Monoclinic Te4As3PS2 from first principles

Te4As3PS2 was modelled from Te2As2S (R-3m) by replacing 25% of the As by P in an ordered pattern.

The geometry is from rVV10 (our DFT code, 420 eV cutoff) under symmetry constraints. Values from the machine-learned potential PET-OMAD-S+D3(BJ) follow a separate relaxation.

Computing times, on virtual CPUs of a shared AMD EPYC server
Method | k-points | One run
rVV10 (our DFT code) | 6×4×6 | 2 min on 1 CPU
r2SCAN+D3(BJ) (our DFT code) | 6×4×6 | 98 s on 1 CPU
PET-OMAD-S+D3(BJ) | n/a | under 1 s on 1 CPU
One run is the wall time to compute the 10-atom cell from scratch, at fixed geometry with those k-points, plus any analysis of its bands, orbitals and charges, which differs between methods.

Spin-orbit coupling is left out of the properties listed below, though the crystal holds Te. The formation energy's elemental references include orthorhombic P and the S8 molecule. The geometry comes from the rVV10 functional, which tends to make lattice constants too large, by up to about 3%.

Band gap (eV): rVV10 gives 0.31
Formation energy (eV/atom): rVV10 gives −0.037, PET-OMAD-S+D3(BJ) gives −0.066
Volume per atom (Å³): rVV10 gives 26.80, PET-OMAD-S+D3(BJ) gives 22.65
Bulk modulus (GPa): rVV10 gives 24, PET-OMAD-S+D3(BJ) gives 53

In rVV10 the gap is indirect; the valence edge is mainly Te p and S p. r2SCAN+D3(BJ) in our DFT code disagrees on the band gap, giving 0.63 eV. The hybrid HSE06+D3(BJ) in our DFT code has no result, as its relaxation didn't settle in 14 steps. The hybrid HSE06+D3(BJ) in the program VASP has no result, as its relaxation didn't settle in 14 steps.

At 0 K, rVV10 finds no imaginary vibration at the zone centre.

The crystal is monoclinic (Cm). Its primitive cell in POSCAR format:
Te4As3PS2
1.0
1.9802 -3.4299 0
6.0284 3.4805 -0.0329
-2.0352 1.1115 9.7275
S P As Te
2 1 3 4
Direct
0.9966 0.0192 0.9932
0.5037 0.4786 0.0073
0.0972 0.6943 0.1945
0.5736 0.2097 0.1472
0.9235 0.2967 0.8471
0.4086 0.8073 0.8172
0.3309 0.1096 0.6619
0.83 0.6038 0.66
0.6693 0.8843 0.3385
0.1665 0.3964 0.3331